Computed properties of MgSeO (R3)

MgSeO was derived from MgTeO (R3; itself made from MgO2 by substitution) by replacing Te by Se.

How was it computed?
Structure relaxed by PBE in the program Quantum ESPRESSO. Also run on that structure: the hybrid HSE06@PBE (GPAW). Relaxed separately: the machine-learned potential MACE-MPA-0.

Computing times, on virtual CPUs of a shared server
Method | k-points | One run
PBE (Quantum ESPRESSO) | 5×5×5 | 2.8 min on 6 CPUs
r2SCAN (VASP) | 5×5×5 | not given
HSE06@PBE (GPAW) | 3×3×3 | not given
MACE-MPA-0 | n/a | under 1 s on 1 CPU
One run is the wall time to compute the 12-atom cell from scratch, at fixed geometry with those k-points, plus any analysis of its bands, orbitals and charges, which differs between methods.

The HSE06@PBE k-mesh misses a band edge, which was reached by a step of 0.17 eV along the PBE bands. In PBE, the conduction edge lies off the points of symmetry and was only roughly located, which at times puts the electron mass 10% or more off. In PBE, the valence edge lies off the points of symmetry and was only roughly located, which at times puts the hole mass 10% or more off.

Where are the atoms?
The crystal is trigonal (R3). Its primitive cell in POSCAR format:
MgSeO
1.0
3.9909 2.3042 3.3051
-3.9909 2.3042 3.3051
0 -4.6083 3.3051
O Mg Se
4 4 4
Direct
0.0892 0.9044 0.6076
0.9044 0.6076 0.0892
0.6076 0.0892 0.9044
0.6109 0.6109 0.6109
0.9544 0.9544 0.9544
0.5938 0.4605 0.9517
0.4605 0.9517 0.5938
0.9517 0.5938 0.4605
0.4162 0.4162 0.4162
0.415 0.8899 0.1064
0.1064 0.415 0.8899
0.8899 0.1064 0.415

Mg has 3 O at 2.11 to 2.13 Å.

What is known of its stability?
At 0 K, MACE-MPA-0 finds it unstable against strain.

What does the calculation predict?
Band gap (eV): PBE gives 1.38, HSE06@PBE gives 2.36
Formation energy (eV/atom): PBE gives −1.314, MACE-MPA-0 gives −1.380
Volume per atom (Å³): PBE gives 15.20, MACE-MPA-0 gives 15.29
Harmonic-mean electron mass (m_e): PBE gives 0.859
Harmonic-mean hole mass (m_e): PBE gives 1.11

In PBE the gap is indirect; the valence edge is mainly Se p; the conduction edge is mainly Se p and O p.